Relaxed structures: NbIr

In NbIr, one Nb atom in 12 (site 1 of 2) was replaced by Zr, Hf or Ta. All runs used one cell of 24 atoms, in which the atoms and the lattice relaxed.

NbIr (Pmma), relaxed in r2SCAN+SOC:
{"group": "Pmma", "cell": {"a": 13.739, "b": 2.857, "c": 4.849}, "sites": [["Ir", "2f", 0.25, 0.5, 0.5345], ["Ir", "4j", 0.0826, 0.5, 0.1728], ["Nb", "2e", 0.25, 0, 0.0438], ["Nb", "4i", 0.0851, 0, 0.67]]}

NbIr (Pmma), relaxed in HSEsol:
{"group": "Pmma", "cell": {"a": 13.575, "b": 2.831, "c": 4.799}, "sites": [["Ir", "2f", 0.25, 0.5, 0.5335], ["Ir", "4j", 0.0826, 0.5, 0.1731], ["Nb", "2e", 0.25, 0, 0.044], ["Nb", "4i", 0.0852, 0, 0.67]]}

Zr substituting for Nb (site 1 of 2) in NbIr (Pmma), 1 in 12, relaxed in r2SCAN:
{"group": "Amm2", "cell": {"a": 13.766, "b": 5.75, "c": 9.705}, "sites": [["Ir", "4d", 0, 0.2485, 0.771], ["Ir", "4e", 0.5, 0.2487, 0.2323], ["Ir", "8f", 0.17, 0.2484, 0.5869], ["Ir", "8f", 0.3327, 0.2498, 0.912], ["Nb", "2a", 0, 0, 0.5301], ["Nb", "2b", 0.5, 0, 0.4779], ["Nb", "2b", 0.5, 0, 0.9766], ["Nb", "4c", 0.1631, 0, 0.3358], ["Nb", "4c", 0.1702, 0, 0.831], ["Nb", "4c", 0.3352, 0, 0.1656], ["Nb", "4c", 0.3382, 0, 0.6609], ["Zr", "2a", 0, 0, 0.0267]]}

Zr substituting for Nb (site 1 of 2) in NbIr (Pmma), 1 in 12, relaxed in PBEsol:
{"group": "Amm2", "cell": {"a": 13.683, "b": 5.705, "c": 9.657}, "sites": [["Ir", "4d", 0, 0.2482, 0.7688], ["Ir", "4e", 0.5, 0.2487, 0.234], ["Ir", "8f", 0.1701, 0.2481, 0.5866], ["Ir", "8f", 0.3329, 0.25, 0.4125], ["Nb", "2a", 0, 0, 0.5257], ["Nb", "2b", 0.5, 0, 0.4804], ["Nb", "2b", 0.5, 0, 0.9794], ["Nb", "4c", 0.1632, 0, 0.3349], ["Nb", "4c", 0.1698, 0, 0.8311], ["Nb", "4c", 0.335, 0, 0.1659], ["Nb", "4c", 0.3377, 0, 0.6622], ["Zr", "2a", 0, 0, 0.024]]}

Zr substituting for Nb (site 1 of 2) in NbIr (Pmma), 1 in 12, relaxed in r2SCAN+SOC:
{"group": "Amm2", "cell": {"a": 13.773, "b": 5.747, "c": 9.707}, "sites": [["Ir", "4d", 0, 0.2485, 0.7706], ["Ir", "4e", 0.5, 0.2485, 0.2325], ["Ir", "8f", 0.1701, 0.2485, 0.5868], ["Ir", "8f", 0.3327, 0.2497, 0.9122], ["Nb", "2a", 0, 0, 0.53], ["Nb", "2b", 0.5, 0, 0.478], ["Nb", "2b", 0.5, 0, 0.9769], ["Nb", "4c", 0.1627, 0, 0.3359], ["Nb", "4c", 0.1704, 0, 0.8304], ["Nb", "4c", 0.3349, 0, 0.1662], ["Nb", "4c", 0.3385, 0, 0.6609], ["Zr", "2a", 0, 0, 0.0262]]}

Zr substituting for Nb (site 1 of 2) in NbIr (Pmma), 1 in 12, relaxed in HSE06:
{"group": "Amm2", "cell": {"a": 13.698, "b": 5.728, "c": 9.67}, "sites": [["Ir", "4d", 0, 0.2491, 0.7717], ["Ir", "4e", 0.5, 0.2488, 0.2328], ["Ir", "8f", 0.1696, 0.2485, 0.5873], ["Ir", "8f", 0.3322, 0.2497, 0.9114], ["Nb", "2a", 0, 0, 0.5339], ["Nb", "2b", 0.5, 0, 0.4772], ["Nb", "2b", 0.5, 0, 0.9761], ["Nb", "4c", 0.1634, 0, 0.3358], ["Nb", "4c", 0.1705, 0, 0.8306], ["Nb", "4c", 0.3361, 0, 0.1648], ["Nb", "4c", 0.3393, 0, 0.6593], ["Zr", "2a", 0, 0, 0.028]]}

Zr substituting for Nb (site 1 of 2) in NbIr (Pmma), 1 in 12, relaxed in HSEsol:
{"group": "Amm2", "cell": {"a": 13.616, "b": 5.689, "c": 9.613}, "sites": [["Ir", "4d", 0, 0.2491, 0.7707], ["Ir", "4e", 0.5, 0.2489, 0.2333], ["Ir", "8f", 0.1696, 0.2486, 0.5871], ["Ir", "8f", 0.3324, 0.2497, 0.9117], ["Nb", "2a", 0, 0, 0.5317], ["Nb", "2b", 0.5, 0, 0.4781], ["Nb", "2b", 0.5, 0, 0.9771], ["Nb", "4c", 0.1634, 0, 0.3357], ["Nb", "4c", 0.1703, 0, 0.8306], ["Nb", "4c", 0.3358, 0, 0.1652], ["Nb", "4c", 0.3388, 0, 0.66], ["Zr", "2a", 0, 0, 0.0267]]}

Hf substituting for Nb (site 1 of 2) in NbIr (Pmma), 1 in 12, relaxed in r2SCAN:
{"group": "Amm2", "cell": {"a": 13.752, "b": 5.754, "c": 9.692}, "sites": [["Hf", "2a", 0, 0, 0.0296], ["Ir", "4d", 0, 0.2481, 0.7724], ["Ir", "4e", 0.5, 0.2491, 0.2323], ["Ir", "8f", 0.1689, 0.2487, 0.5865], ["Ir", "8f", 0.3324, 0.2496, 0.9118], ["Nb", "2a", 0, 0, 0.5298], ["Nb", "2b", 0.5, 0, 0.4774], ["Nb", "2b", 0.5, 0, 0.9774], ["Nb", "4c", 0.1642, 0, 0.335], ["Nb", "4c", 0.1696, 0, 0.8313], ["Nb", "4c", 0.3352, 0, 0.1649], ["Nb", "4c", 0.3383, 0, 0.6602]]}

Hf substituting for Nb (site 1 of 2) in NbIr (Pmma), 1 in 12, relaxed in PBEsol:
{"group": "Amm2", "cell": {"a": 13.676, "b": 5.707, "c": 9.646}, "sites": [["Hf", "2a", 0, 0, 0.0262], ["Ir", "4d", 0, 0.2479, 0.7699], ["Ir", "4e", 0.5, 0.2491, 0.2341], ["Ir", "8f", 0.1693, 0.2484, 0.5863], ["Ir", "8f", 0.3326, 0.2498, 0.9124], ["Nb", "2a", 0, 0, 0.5255], ["Nb", "2b", 0.5, 0, 0.48], ["Nb", "2b", 0.5, 0, 0.98], ["Nb", "4c", 0.164, 0, 0.3346], ["Nb", "4c", 0.1694, 0, 0.8312], ["Nb", "4c", 0.335, 0, 0.1656], ["Nb", "4c", 0.3378, 0, 0.6616]]}

Hf substituting for Nb (site 1 of 2) in NbIr (Pmma), 1 in 12, relaxed in r2SCAN+SOC:
{"group": "Amm2", "cell": {"a": 13.758, "b": 5.753, "c": 9.693}, "sites": [["Hf", "2a", 0, 0, 0.0293], ["Ir", "4d", 0, 0.248, 0.7721], ["Ir", "4e", 0.5, 0.2491, 0.2327], ["Ir", "8f", 0.1688, 0.2487, 0.5862], ["Ir", "8f", 0.3324, 0.2495, 0.9121], ["Nb", "2a", 0, 0, 0.5296], ["Nb", "2b", 0.5, 0, 0.4776], ["Nb", "2b", 0.5, 0, 0.9777], ["Nb", "4c", 0.164, 0, 0.3347], ["Nb", "4c", 0.1697, 0, 0.8309], ["Nb", "4c", 0.3351, 0, 0.1654], ["Nb", "4c", 0.3384, 0, 0.6605]]}

Hf substituting for Nb (site 1 of 2) in NbIr (Pmma), 1 in 12, relaxed in HSE06:
{"group": "Amm2", "cell": {"a": 13.683, "b": 5.735, "c": 9.663}, "sites": [["Hf", "2a", 0, 0, 0.0303], ["Ir", "4d", 0, 0.2487, 0.7729], ["Ir", "4e", 0.5, 0.2494, 0.2331], ["Ir", "8f", 0.1687, 0.2483, 0.5867], ["Ir", "8f", 0.3319, 0.2497, 0.9114], ["Nb", "2a", 0, 0, 0.5342], ["Nb", "2b", 0.5, 0, 0.4768], ["Nb", "2b", 0.5, 0, 0.9772], ["Nb", "4c", 0.1645, 0, 0.3344], ["Nb", "4c", 0.1702, 0, 0.8308], ["Nb", "4c", 0.3364, 0, 0.1643], ["Nb", "4c", 0.3396, 0, 0.6591]]}

Hf substituting for Nb (site 1 of 2) in NbIr (Pmma), 1 in 12, relaxed in HSEsol:
{"group": "Amm2", "cell": {"a": 13.607, "b": 5.695, "c": 9.604}, "sites": [["Hf", "2a", 0, 0, 0.0292], ["Ir", "4d", 0, 0.2488, 0.7721], ["Ir", "4e", 0.5, 0.2493, 0.2333], ["Ir", "8f", 0.1687, 0.2487, 0.5868], ["Ir", "8f", 0.3321, 0.2495, 0.9116], ["Nb", "2a", 0, 0, 0.5322], ["Nb", "2b", 0.5, 0, 0.4775], ["Nb", "2b", 0.5, 0, 0.9778], ["Nb", "4c", 0.1645, 0, 0.3349], ["Nb", "4c", 0.1699, 0, 0.8308], ["Nb", "4c", 0.336, 0, 0.1645], ["Nb", "4c", 0.3391, 0, 0.6594]]}

Ta substituting for Nb (site 1 of 2) in NbIr (Pmma), 1 in 12, relaxed in r2SCAN:
{"group": "Amm2", "cell": {"a": 13.731, "b": 5.723, "c": 9.689}, "sites": [["Ir", "4d", 0, 0.2493, 0.7686], ["Ir", "4e", 0.5, 0.2499, 0.233], ["Ir", "8f", 0.1668, 0.2497, 0.086], ["Ir", "8f", 0.3325, 0.2498, 0.9134], ["Nb", "2a", 0, 0, 0.5218], ["Nb", "2b", 0.5, 0, 0.4781], ["Nb", "2b", 0.5, 0, 0.9785], ["Nb", "4c", 0.1655, 0, 0.335], ["Nb", "4c", 0.1658, 0, 0.8339], ["Nb", "4c", 0.3348, 0, 0.1649], ["Nb", "4c", 0.3358, 0, 0.6639], ["Ta", "2a", 0, 0, 0.0249]]}

Ta substituting for Nb (site 1 of 2) in NbIr (Pmma), 1 in 12, relaxed in PBEsol:
{"group": "Amm2", "cell": {"a": 13.654, "b": 5.681, "c": 9.644}, "sites": [["Ir", "4d", 0, 0.2494, 0.767], ["Ir", "4e", 0.5, 0.2499, 0.2343], ["Ir", "8f", 0.167, 0.2499, 0.0859], ["Ir", "8f", 0.3326, 0.2499, 0.9137], ["Nb", "2a", 0, 0, 0.5195], ["Nb", "2b", 0.5, 0, 0.4803], ["Nb", "2b", 0.5, 0, 0.9806], ["Nb", "4c", 0.1655, 0, 0.3348], ["Nb", "4c", 0.1659, 0, 0.8338], ["Nb", "4c", 0.3347, 0, 0.1653], ["Nb", "4c", 0.3355, 0, 0.6645], ["Ta", "2a", 0, 0, 0.0219]]}

Ta substituting for Nb (site 1 of 2) in NbIr (Pmma), 1 in 12, relaxed in r2SCAN+SOC:
{"group": "Amm2", "cell": {"a": 13.738, "b": 5.719, "c": 9.691}, "sites": [["Ir", "4d", 0, 0.2492, 0.7684], ["Ir", "4e", 0.5, 0.2499, 0.2333], ["Ir", "8f", 0.1668, 0.2497, 0.0858], ["Ir", "8f", 0.3325, 0.2497, 0.9137], ["Nb", "2a", 0, 0, 0.5212], ["Nb", "2b", 0.5, 0, 0.4784], ["Nb", "2b", 0.5, 0, 0.9789], ["Nb", "4c", 0.1655, 0, 0.3348], ["Nb", "4c", 0.1658, 0, 0.8337], ["Nb", "4c", 0.3348, 0, 0.1652], ["Nb", "4c", 0.336, 0, 0.6641], ["Ta", "2a", 0, 0, 0.0248]]}

Ta substituting for Nb (site 1 of 2) in NbIr (Pmma), 1 in 12, relaxed in HSE06:
{"group": "Amm2", "cell": {"a": 13.66, "b": 5.703, "c": 9.652}, "sites": [["Ir", "4d", 0, 0.249, 0.7685], ["Ir", "4e", 0.5, 0.2498, 0.2334], ["Ir", "8f", 0.1669, 0.25, 0.0863], ["Ir", "8f", 0.3323, 0.2498, 0.9133], ["Nb", "2a", 0, 0, 0.5227], ["Nb", "2b", 0.5, 0, 0.4776], ["Nb", "2b", 0.5, 0, 0.9781], ["Nb", "4c", 0.1652, 0, 0.3349], ["Nb", "4c", 0.1661, 0, 0.8336], ["Nb", "4c", 0.3352, 0, 0.1648], ["Nb", "4c", 0.3367, 0, 0.6634], ["Ta", "2a", 0, 0, 0.0259]]}

Ta substituting for Nb (site 1 of 2) in NbIr (Pmma), 1 in 12, relaxed in HSEsol:
{"group": "Amm2", "cell": {"a": 13.581, "b": 5.665, "c": 9.597}, "sites": [["Ir", "4d", 0, 0.2496, 0.7679], ["Ir", "4e", 0.5, 0.2498, 0.7339], ["Ir", "8f", 0.167, 0.2495, 0.0861], ["Ir", "8f", 0.3325, 0.2495, 0.9134], ["Nb", "2a", 0, 0, 0.5221], ["Nb", "2b", 0.5, 0, 0.4784], ["Nb", "2b", 0.5, 0, 0.979], ["Nb", "4c", 0.1654, 0, 0.3352], ["Nb", "4c", 0.1659, 0, 0.8331], ["Nb", "4c", 0.3352, 0, 0.1655], ["Nb", "4c", 0.3362, 0, 0.6634], ["Ta", "2a", 0, 0, 0.0244]]}
